Computed properties of ZnInGaS4 (I-4)

ZnInGaS4 was built from ZnIn2Se4 (I-42m) by replacing 50% of the In by Ga in an ordered pattern, then replacing Se by S.

r2SCAN: meta-GGA DFT (our DFT code), gave the structure
HSE06: hybrid DFT (VASP), relaxed for itself
PBEsol: plane-wave DFT (our DFT code), relaxed for itself
PET-OMAD-S: machine-learned potential, relaxed for itself

Computing times, on virtual CPUs of a shared AMD EPYC server
Method | k-points | One run
r2SCAN (our DFT code) | 6×6×6 | 48 s on 1 CPU
PBEsol (our DFT code) | 6×6×6 | 31 s on 1 CPU
r2SCAN+D4 (our DFT code) | 6×6×6 | 22 s on 1 CPU
DD-RSH-CAM (our DFT code) | 3×3×3 | 51 s on 1 CPU
HSE06 (VASP) | 3×3×3 | not given
PET-OMAD-S | n/a | under 1 s on 1 CPU
One run is the wall time to compute the 7-atom cell from scratch, at fixed geometry with those k-points, plus any analysis of its bands, orbitals and charges, which differs between methods. One run of DD-RSH-CAM (our DFT code) leaves out the run for its permittivity. Semilocal runs correct the energies, forces and stresses of HSE06 (VASP) for a coarse k-mesh, and a single run's time leaves them out.

The formation energy's elemental references include the S8 molecule. The HSE06 k-mesh is coarse, which can put its gap about 0.05 eV off.

Band gap (eV): r2SCAN gives 2.20, HSE06 gives 2.86, PBEsol gives 1.66
Formation energy (eV/atom): r2SCAN gives −0.873, HSE06 gives −0.795, PBEsol gives −0.706, PET-OMAD-S gives −0.699
Volume per atom (Å³): r2SCAN gives 22.47, HSE06 gives 22.68, PBEsol gives 21.83, PET-OMAD-S gives 21.84
Mean static permittivity: r2SCAN gives 9.0, PBEsol gives 9.8
Bulk modulus (GPa): PBEsol gives 43, PET-OMAD-S gives 41
Harmonic-mean electron mass (m_e): r2SCAN gives 0.220, HSE06 gives 0.222, PBEsol gives 0.189

In r2SCAN the gap is direct; the valence edge is mainly S p; the conduction edge is mainly In s, S p and S s.

At 0 K, r2SCAN finds no imaginary vibration at the zone centre.

{"space_group": "I-4 (No. 82)", "abc_angstrom": [5.398, 5.398, 10.799], "angles": [90, 90, 90], "sites": [["Zn", "2a", 0, 0, 0], ["S", "8g", 0.2722, 0.2411, 0.1178], ["Ga", "2d", 0.5, 0, 0.25], ["In", "2c", 0, 0.5, 0.25]]}

Zn has 4 S at 2.34 Å; In has 4 S at 2.48 Å; Ga has 4 S at 2.29 Å.